Relaxed structures: Sc4InGaN6

One point defect at a time was put into Sc4InGaN6: N vacancy (site 5 of 6); Sc vacancy (site 4 of 4). The perfect cell has 24 atoms. Its lattice was held, and the atoms relaxed.

Sc4InGaN6 (Pmm2), relaxed in r2SCAN (VASP):
{"group": "Pmm2", "cell": {"a": 3.173, "b": 4.529, "c": 9.5}, "sites": [["Ga", "1a", 0, 0, 0.6635], ["In", "1a", 0, 0, 0.9984], ["N", "1b", 0, 0.5, 0.3352], ["N", "1b", 0, 0.5, 0.666], ["N", "1b", 0, 0.5, 0.9983], ["N", "1c", 0.5, 0, 0.1754], ["N", "1c", 0.5, 0, 0.5064], ["N", "1c", 0.5, 0, 0.8163], ["Sc", "1a", 0, 0, 0.3387], ["Sc", "1d", 0.5, 0.5, 0.1691], ["Sc", "1d", 0.5, 0.5, 0.5051], ["Sc", "1d", 0.5, 0.5, 0.8276]]}

Sc4InGaN6 (Pmm2), relaxed in PBEsol (VASP):
{"group": "Pmm2", "cell": {"a": 3.154, "b": 4.505, "c": 9.438}, "sites": [["Ga", "1c", 0.5, 0, 0.6628], ["In", "1c", 0.5, 0, 0.9987], ["N", "1a", 0, 0, 0.1766], ["N", "1a", 0, 0, 0.5053], ["N", "1a", 0, 0, 0.8158], ["N", "1d", 0.5, 0.5, 0.3352], ["N", "1d", 0.5, 0.5, 0.6659], ["N", "1d", 0.5, 0.5, 0.9984], ["Sc", "1b", 0, 0.5, 0.1695], ["Sc", "1b", 0, 0.5, 0.5049], ["Sc", "1b", 0, 0.5, 0.828], ["Sc", "1c", 0.5, 0, 0.3388]]}

Sc4InGaN6 (Pmm2), relaxed in MS1 (VASP):
{"group": "Pmm2", "cell": {"a": 3.187, "b": 4.539, "c": 9.522}, "sites": [["Ga", "1c", 0.5, 0, 0.6637], ["In", "1c", 0.5, 0, 0.9979], ["N", "1a", 0, 0, 0.1755], ["N", "1a", 0, 0, 0.506], ["N", "1a", 0, 0, 0.8166], ["N", "1d", 0.5, 0.5, 0.3355], ["N", "1d", 0.5, 0.5, 0.6665], ["N", "1d", 0.5, 0.5, 0.9985], ["Sc", "1b", 0, 0.5, 0.1685], ["Sc", "1b", 0, 0.5, 0.505], ["Sc", "1b", 0, 0.5, 0.8278], ["Sc", "1c", 0.5, 0, 0.3385]]}

A neutral N vacancy (site 5 of 6) in Sc4InGaN6 (Pmm2), 24-atom cell, relaxed in r2SCAN (VASP):
23
Lattice="-3.1728 4.5287 0 -3.1728 -4.5287 0 3.1728 0 9.4999" pbc="T T T"
In -3.173 0.015 -0.001
In -3.173 4.513 -0.001
Sc -1.585 -2.264 1.615
Sc -1.587 2.264 1.615
N -4.759 0 1.654
N -1.586 0 1.654
N -3.173 -2.264 3.212
Sc -3.173 -0.017 3.212
Sc 0 0.017 3.212
N -3.173 2.264 3.207
Sc -1.548 -2.264 4.744
Sc -1.624 2.264 4.744
N -1.586 0 4.819
N 1.586 0 4.819
N 0 -2.264 6.338
Ga -3.173 0.03 6.291
Ga 0 -0.03 6.291
N -1.586 0 7.756
N 1.586 0 7.756
Sc -1.541 -2.264 7.914
Sc -1.631 2.264 7.914
N 0 2.264 9.443
N 0 -2.264 9.461

A neutral N vacancy (site 5 of 6) in Sc4InGaN6 (Pmm2), 24-atom cell, relaxed in PBEsol (VASP):
23
Lattice="-3.1543 4.5054 0 -3.1543 -4.5054 0 3.1543 0 9.4381" pbc="T T T"
In -3.154 0.016 0.003
In -3.154 4.49 0.003
Sc -1.576 -2.253 1.606
Sc -1.578 2.253 1.606
N -4.732 0 1.656
N -1.577 0 1.656
N -3.154 -2.253 3.191
Sc -3.154 -0.018 3.192
Sc 0 0.018 3.192
N -3.154 2.253 3.188
Sc -1.537 -2.253 4.709
Sc -1.618 2.253 4.709
N -1.577 0 4.777
N 1.577 0 4.777
Ga -3.154 0.024 6.244
Ga 0 -0.024 6.244
N 0 -2.253 6.299
N -1.577 0 7.701
N 1.577 0 7.701
Sc -1.53 -2.253 7.867
Sc -1.625 2.253 7.867
N 0 -2.253 9.401
N 0 2.253 9.383

A neutral N vacancy (site 5 of 6) in Sc4InGaN6 (Pmm2), 24-atom cell, relaxed in MS1 (VASP):
23
Lattice="-3.1869 4.539 0 -3.1869 -4.539 0 3.1869 0 9.5224" pbc="T T T"
In -3.187 0.016 -0.001
In -3.187 4.523 -0.001
Sc -1.594 -2.27 1.613
Sc -1.593 2.27 1.613
N -4.78 0 1.663
N -1.593 0 1.663
N -3.187 -2.27 3.219
Sc -3.187 -0.013 3.218
Sc 0 0.013 3.218
N -3.187 2.27 3.21
Sc -1.56 -2.27 4.764
N -1.593 0 4.82
N 1.593 0 4.82
Sc -1.627 2.27 4.764
Ga -3.187 0.038 6.308
Ga 0 -0.038 6.308
N 0 -2.27 6.356
N -1.593 0 7.775
N 1.593 0 7.775
Sc -1.558 -2.27 7.932
Sc -1.629 2.27 7.932
N 0 -2.27 9.49
N 0 2.27 9.468

A neutral Sc vacancy (site 4 of 4) in Sc4InGaN6 (Pmm2), 24-atom cell, spin-polarized, relaxed in r2SCAN (VASP):
23
Lattice="-3.1728 4.5287 0 -3.1728 -4.5287 0 3.1728 0 9.4999" pbc="T T T"
N -3.085 -2.264 0.092
N -3.261 2.264 0.092
Sc -1.586 2.264 1.488
Sc -1.586 -2.264 1.643
N -4.759 -0.013 1.667
N -1.586 0.013 1.667
N -3.176 -2.264 3.206
Sc -3.173 0 3.212
Sc 0 0 3.212
N -3.169 2.264 3.206
Sc -1.586 2.264 4.75
N -1.586 -0.01 4.806
N 1.586 0.01 4.806
Sc -1.586 -2.264 4.951
N 0.086 -2.264 6.268
Ga -3.173 0 6.324
Ga 0 0 6.324
N -0.086 2.264 6.268
N 1.586 -0.104 7.715
N -1.586 0.104 7.715
Sc -1.586 2.264 7.88
In -3.173 0 9.42
In 0 0 9.42

A neutral Sc vacancy (site 4 of 4) in Sc4InGaN6 (Pmm2), 24-atom cell, spin-polarized, relaxed in PBEsol (VASP) (doubtful):
23
Lattice="-3.1543 4.5054 0 -3.1543 -4.5054 0 3.1543 0 9.4381" pbc="T T T"
N -3.067 -2.253 0.099
N -3.242 2.253 0.099
Sc -1.577 2.253 1.489
Sc -1.577 -2.253 1.639
N -4.732 -0.012 1.67
N -1.577 0.012 1.67
N -3.156 -2.253 3.185
Sc -3.154 0 3.192
Sc 0 0 3.192
N -3.153 2.253 3.185
Sc -1.577 2.253 4.718
N -1.577 -0.011 4.758
N 1.577 0.011 4.758
Sc -1.577 -2.253 4.917
N 0.093 -2.253 6.226
N -0.093 2.253 6.226
Ga -3.154 0 6.29
Ga 0 0 6.29
N 1.577 -0.107 7.652
N -1.577 0.107 7.652
Sc -1.577 2.253 7.833
In -3.154 0 9.35
In 0 0 9.35

A neutral Sc vacancy (site 4 of 4) in Sc4InGaN6 (Pmm2), 24-atom cell, spin-polarized, relaxed in MS1 (VASP):
23
Lattice="-3.1869 4.539 0 -3.1869 -4.539 0 3.1869 0 9.5224" pbc="T T T"
N -3.098 -2.27 0.084
N -3.276 2.27 0.084
Sc -1.593 2.27 1.48
Sc -1.593 -2.27 1.638
N -4.78 -0.014 1.674
N -1.593 0.014 1.674
N -3.191 -2.27 3.238
Sc -3.187 0 3.212
Sc 0 0 3.212
N -3.183 2.27 3.238
Sc -1.593 2.27 4.736
N -1.593 0 4.817
N 1.593 0 4.817
Sc -1.593 -2.27 4.908
N 0.073 -2.27 6.308
Ga -3.187 0 6.326
Ga 0 0 6.326
N -0.073 2.27 6.308
N 1.593 -0.084 7.729
N -1.593 0.084 7.729
Sc -1.593 2.27 7.937
In -3.187 0 9.455
In 0 0 9.455
